Relaxed structures: TiV2NbO8

Hydrostatic pressure was applied to TiV2NbO8. The atoms and the lattice relaxed at each pressure.

TiV2NbO8 (P2/m), spin-polarized, unstable to distortion according to a learned potential, relaxed in PBEsol (GPAW):
{"group": "P2/m", "cell": {"a": 4.625, "b": 2.936, "c": 9.252, "beta": 90.29}, "sites": [["Nb", "1a", 0, 0, 0], ["O", "2m", 0.3022, 0, 0.1531], ["O", "2m", 0.3064, 0, 0.6513], ["O", "2n", 0.195, 0.5, 0.4016], ["O", "2n", 0.2039, 0.5, 0.8991], ["Ti", "1c", 0, 0, 0.5], ["V", "2n", 0.4925, 0.5, 0.2605]]}

TiV2NbO8 (P2/m), spin-polarized, unstable to distortion according to a learned potential, relaxed in LDA (SIESTA):
{"group": "P2/m", "cell": {"a": 4.586, "b": 2.886, "c": 9.18, "beta": 90.16}, "sites": [["Nb", "1a", 0, 0, 0], ["O", "2m", 0.3016, 0, 0.1555], ["O", "2m", 0.3084, 0, 0.6497], ["O", "2n", 0.1951, 0.5, 0.4008], ["O", "2n", 0.2145, 0.5, 0.8948], ["Ti", "1c", 0, 0, 0.5], ["V", "2n", 0.4942, 0.5, 0.26]]}

TiV2NbO8 (P2/m), at 2.5 GPa, spin-polarized, relaxed in PBEsol (GPAW):
{"group": "P2/m", "cell": {"a": 4.606, "b": 2.926, "c": 9.217, "beta": 90.24}, "sites": [["Nb", "1a", 0, 0, 0], ["O", "2m", 0.3023, 0, 0.1531], ["O", "2m", 0.3056, 0, 0.6512], ["O", "2n", 0.1956, 0.5, 0.4014], ["O", "2n", 0.2053, 0.5, 0.8985], ["Ti", "1c", 0, 0, 0.5], ["V", "2n", 0.493, 0.5, 0.2603]]}

TiV2NbO8 (P2/m), at 2.5 GPa, spin-polarized, relaxed in LDA (SIESTA):
{"group": "P2/m", "cell": {"a": 4.57, "b": 2.876, "c": 9.154, "beta": 90.15}, "sites": [["Nb", "1a", 0, 0, 0], ["O", "2m", 0.3008, 0, 0.1559], ["O", "2m", 0.308, 0, 0.6495], ["O", "2n", 0.1954, 0.5, 0.4007], ["O", "2n", 0.2164, 0.5, 0.8945], ["Ti", "1c", 0, 0, 0.5], ["V", "2n", 0.4947, 0.5, 0.2599]]}

TiV2NbO8 (P2/m), at 5 GPa, spin-polarized, relaxed in PBEsol (GPAW):
{"group": "P2/m", "cell": {"a": 4.588, "b": 2.917, "c": 9.185, "beta": 90.2}, "sites": [["Nb", "1a", 0, 0, 0], ["O", "2m", 0.3023, 0, 0.1532], ["O", "2m", 0.3047, 0, 0.6511], ["O", "2n", 0.1961, 0.5, 0.4013], ["O", "2n", 0.2066, 0.5, 0.8981], ["Ti", "1c", 0, 0, 0.5], ["V", "2n", 0.4935, 0.5, 0.2602]]}

TiV2NbO8 (P2/m), at 5 GPa, spin-polarized, relaxed in LDA (SIESTA):
{"group": "P2/m", "cell": {"a": 4.547, "b": 2.867, "c": 9.146, "beta": 90.15}, "sites": [["Nb", "1a", 0, 0, 0], ["O", "2m", 0.2985, 0, 0.157], ["O", "2m", 0.3058, 0, 0.6502], ["O", "2n", 0.1973, 0.5, 0.4014], ["O", "2n", 0.2196, 0.5, 0.8952], ["Ti", "1c", 0, 0, 0.5], ["V", "2n", 0.4948, 0.5, 0.2599]]}

TiV2NbO8 (P2/m), at 7.5 GPa, spin-polarized, relaxed in PBEsol (GPAW):
{"group": "P2/m", "cell": {"a": 4.57, "b": 2.908, "c": 9.157, "beta": 90.18}, "sites": [["Nb", "1a", 0, 0, 0], ["O", "2m", 0.302, 0, 0.1534], ["O", "2m", 0.3038, 0, 0.6512], ["O", "2n", 0.1969, 0.5, 0.4014], ["O", "2n", 0.208, 0.5, 0.8978], ["Ti", "1c", 0, 0, 0.5], ["V", "2n", 0.494, 0.5, 0.2601]]}

TiV2NbO8 (P2/m), at 7.5 GPa, spin-polarized, relaxed in LDA (SIESTA):
{"group": "P2/m", "cell": {"a": 4.515, "b": 2.858, "c": 9.155, "beta": 90.15}, "sites": [["Nb", "1a", 0, 0, 0], ["O", "2m", 0.2942, 0, 0.1589], ["O", "2m", 0.3017, 0, 0.6519], ["O", "2n", 0.2013, 0.5, 0.4031], ["O", "2n", 0.2248, 0.5, 0.8968], ["Ti", "1c", 0, 0, 0.5], ["V", "2n", 0.4953, 0.5, 0.2597]]}
